Crystal record: MgGa2O4 (I4/mmm)

This crystal was derived from MgLa2O4 (I4/mmm) by replacing La by Ga.

How was it computed?
The geometry is from r2SCAN (VASP, 520 eV cutoff) under symmetry constraints. Values from PBEsol (VASP) and the machine-learned potential SevenNet-l3i5 follow a separate relaxation.

Computing times, on virtual CPUs of a shared server
Method | k-points | One run
r2SCAN (VASP) | 11×11×11 | 3.4 min on 2 CPUs
r2SCAN+rVV10 (VASP) | 11×11×11 | 3.2 min on 12 CPUs
SevenNet-l3i5 | n/a | under 1 s on 1 CPU
One run is the wall time to compute the 7-atom cell from scratch, at fixed geometry with those k-points, plus any analysis of its bands, orbitals and charges, which differs between methods.

A machine-learned potential finds that this structure, once disturbed, distorts and gains at least 590 meV per atom. The density of states is a broadened average over interpolated bands, and can be 20% or more from the value at the Fermi level itself. The orbitals' densities at the program's own Fermi level add up to more than the r2SCAN density of states. Two such values in three are over 10% too low, and some by half.

Where are the atoms?
data_MgGa2O4
_symmetry_space_group_name_H-M 'I4/mmm'
_symmetry_Int_Tables_number 139
_cell_length_a 3.792
_cell_length_b 3.792
_cell_length_c 10.177
_cell_angle_alpha 90
_cell_angle_beta 90
_cell_angle_gamma 90
loop_
_atom_site_label
_atom_site_fract_x
_atom_site_fract_y
_atom_site_fract_z
O1 0 0.5 0
O2 0 0 0.1965
Mg1 0 0 0
Ga1 0 0 0.3673

What does the calculation predict?
Property | r2SCAN | PBEsol | SevenNet-l3i5
Formation energy (eV/atom) | −1.544 | −1.449 | −1.352
Volume per atom (Å³) | 10.45 | 10.56 | 11.00
Density of states at E_F (states/eV per atom) | 0.14 | 0.22 | n/a

It has no band gap in r2SCAN, and the states at the Fermi level are mainly O p.

What has been measured?
A sample of this composition has been made, with a cell that fits Fd-3m (Zhang et al., 2022).

What is known of its stability?
At 0 K, SevenNet-l3i5 finds it unstable, with imaginary vibration at the zone centre (down to 327i cm⁻¹).